Relaxed structures: Bi2Se3

Hydrostatic pressure was applied to Bi2Se3. The atoms and the lattice relaxed at each pressure.

Bi2Se3 (Pnma), at 1.5 GPa, relaxed in LDA (GPAW):
{"group": "Pnma", "cell": {"a": 11.345, "b": 4.044, "c": 11.164}, "sites": [["Bi", "4c", 0.0027, 0.75, 0.6719], ["Bi", "4c", 0.1664, 0.75, 0.0367], ["Se", "4c", 0.0562, 0.25, 0.8672], ["Se", "4c", 0.1276, 0.75, 0.4423], ["Se", "4c", 0.222, 0.25, 0.2035]]}

Bi2Se3 (Pnma), at 3 GPa, relaxed in LDA (GPAW):
{"group": "Pnma", "cell": {"a": 11.242, "b": 4.016, "c": 11.059}, "sites": [["Bi", "4c", 0.0063, 0.75, 0.6721], ["Bi", "4c", 0.169, 0.75, 0.0363], ["Se", "4c", 0.0564, 0.25, 0.8676], ["Se", "4c", 0.1283, 0.75, 0.4413], ["Se", "4c", 0.2227, 0.25, 0.2058]]}

Bi2Se3 (Pnma), at 6 GPa, relaxed in LDA (GPAW):
{"group": "Pnma", "cell": {"a": 11.103, "b": 3.966, "c": 10.875}, "sites": [["Bi", "4c", 0.0109, 0.75, 0.6727], ["Bi", "4c", 0.173, 0.75, 0.0357], ["Se", "4c", 0.0564, 0.25, 0.8684], ["Se", "4c", 0.1295, 0.75, 0.4398], ["Se", "4c", 0.2236, 0.25, 0.2097]]}
